Computed properties of InGaAl3As3Sb2 (C222)

This crystal was modelled from Ga2Al3As3Sb2 (I-4m2; itself made from AlAs by substitution) by replacing 50% of the Ga by In in an ordered pattern.

Method
Structure relaxed by HSE06 in the program VASP. Relaxed separately: r2SCAN (VASP).

Computing times, on virtual CPUs of a shared Intel Xeon server
Method | k-points | One run
HSE06 (VASP) | 2×2×2 | 5.5 min on 12 CPUs
r2SCAN (VASP) | 4×3×3 | 5.7 min on 2 CPUs
MGGAC (VASP) | 4×3×3 | 22 min on 2 CPUs
PBE0 (VASP) | 2×2×2 | 3.7 min on 16 CPUs
One run is the wall time to compute the 20-atom cell from scratch, at fixed geometry with those k-points, plus any analysis of its bands, orbitals and charges, which differs between methods. Semilocal runs correct the energies, forces and stresses of HSE06 (VASP) for a coarse k-mesh, and a single run's time leaves them out.

Spin-orbit coupling is left out of the properties listed below, though the crystal holds Sb. The HSE06 k-mesh is coarse, which can put its gap about 0.1 eV off.

Structure
The crystal is orthorhombic (C222). Its primitive cell in POSCAR format:
InGaAl3As3Sb2
1.0
-4.2182 4.2182 0
-4.2117 -4.2117 0
2.1058 2.1058 14.868
Al In Ga As Sb
6 2 2 6 4
Direct
0 0.1072 0.2145
0.5 0.6063 0.2127
0 0.5 0
0.5 0 0
0.5 0.3937 0.7873
0 0.8928 0.7855
0.5 0.2012 0.4025
0.5 0.7988 0.5975
0 0.7013 0.4026
0 0.2987 0.5974
0.7589 0.8891 0.3039
0.2411 0.4148 0.3039
0.7589 0.1109 0.6961
0.2411 0.5852 0.6961
0.7717 0.5 0.5
0.2283 0 0.5
0.7493 0.3013 0.1067
0.2507 0.8055 0.1067
0.7493 0.6987 0.8933
0.2507 0.1945 0.8933

Properties
Method | Band gap (eV) | Formation energy (eV/atom) | Volume per atom (Å³)
HSE06 | 1.45 | −0.387 | 26.41
r2SCAN | 1.14 | −0.374 | 26.49

In HSE06 the gap is direct in this ordered cell; the valence edge is mainly Sb p and As p. The machine-learned potential PET-OMat-S+D3(BJ) disagrees on the formation energy, giving −0.177 eV/atom. PBE0 typically makes a semiconductor's gap 0.5 eV too wide. The hybrid PBE0 in the program VASP disagrees on the band gap, giving 2.00 eV.

Stability
At 0 K, the machine-learned potential PET-OMat-S+D3(BJ) finds no imaginary vibration in a supercell of 80 atoms.